Computed properties of SrPbF6 (P312)

This crystal was modelled from SrSnF6 (P312) by replacing Sn by Pb.

Method
Our DFT code relaxed the cell in r2SCAN, with our DFT code's soft PAW datasets, plane waves to 500 eV, Gaussian smearing of 0.02 eV. That geometry also served for the hybrid HSE06 (VASP). A copy was also relaxed with PBEsol (our DFT code).

Computing times, on virtual CPUs of a shared AMD EPYC server
Method | k-points | One run
r2SCAN (our DFT code) | 5×5×5 | 35 s on 1 CPU
PBEsol (our DFT code) | 5×5×5 | 24 s on 1 CPU
MS2 (GPAW) | 5×5×5 | not given
MS0 (VASP) | 5×5×5 | not given
HSE06 (VASP) | 3×3×3 | not given
DD-r2SCANH (our DFT code) | 3×3×3 | 70 s on 1 CPU
HSE06+BSE (VASP) | 4×4×4 | not given
One run is the wall time to compute the 8-atom cell from scratch, at fixed geometry with those k-points, plus any analysis of its bands, orbitals and charges, which differs between methods. One run of DD-r2SCANH (our DFT code) leaves out the run for its permittivity. The time of a method with +BSE in its name includes its semilocal bands and screening, but not the run whose gap it borrows.

Spin-orbit coupling is left out of the properties listed below, though the crystal holds Pb.

Structure
data_SrPbF6
_symmetry_space_group_name_H-M 'P312'
_symmetry_Int_Tables_number 149
_cell_length_a 5.518
_cell_length_b 5.518
_cell_length_c 5.49
_cell_angle_alpha 90
_cell_angle_beta 90
_cell_angle_gamma 120
loop_
_atom_site_label
_atom_site_fract_x
_atom_site_fract_y
_atom_site_fract_z
F1 0.0371 0.3608 0.2741
Sr1 0 0 0
Pb1 0.3333 0.6667 0.5

Sr has 6 F at 2.42 Å; Pb has 6 F at 2.07 Å.

Properties
Property | r2SCAN | HSE06 | PBEsol
Band gap (eV) | 4.56 | 5.87 | 3.81
Formation energy (eV/atom) | −2.907 | n/a | −2.686
Volume per atom (Å³) | 18.09 | n/a | 18.44
Mean static permittivity | 6.4 | n/a | 6.3
Bulk modulus (GPa) | n/a | n/a | 19
Harmonic-mean electron mass (m_e) | 1.043 | n/a | 1.040

In r2SCAN the gap is nearly direct; the valence edge is mainly F p; the conduction edge is mainly Pb s and F p. The hybrid DD-r2SCANH in our DFT code disagrees on the band gap, giving 9.27 eV. Excitons were added by the Bethe-Salpeter equation (HSE06+BSE, in VASP), on PBEsol bands moved rigidly to the gap of HSE06. In tests, such excitons' binding energies lay up to 35% above those of published calculations. The ions are held still. In a polar crystal their screening weakens the real binding, at times severalfold if it is well under 1 eV. The equation's k-mesh and limited bands can put its refractive index 5% off, or 10% near the absorption edge. HSE06's gap is often 1 to 3 eV too narrow in a wide-gap crystal, and about 1 eV in a thin film, which puts the excitons too low by as much, and an index up to 15% too high. In HSE06+BSE, the lowest direct exciton's binding energy is 3.04 eV, the lowest bright exciton's energy is 3.20 eV and the mean refractive index at 589 nm is 1.60. The binding energy counts from the smallest direct gap, and that exciton is dark or weak.

Experiment
A sample of this composition has been made, with a cell that fits P42/mcm (Bandemehr et al., 2018).

Stability
At 0 K, r2SCAN finds no imaginary vibration at the zone centre.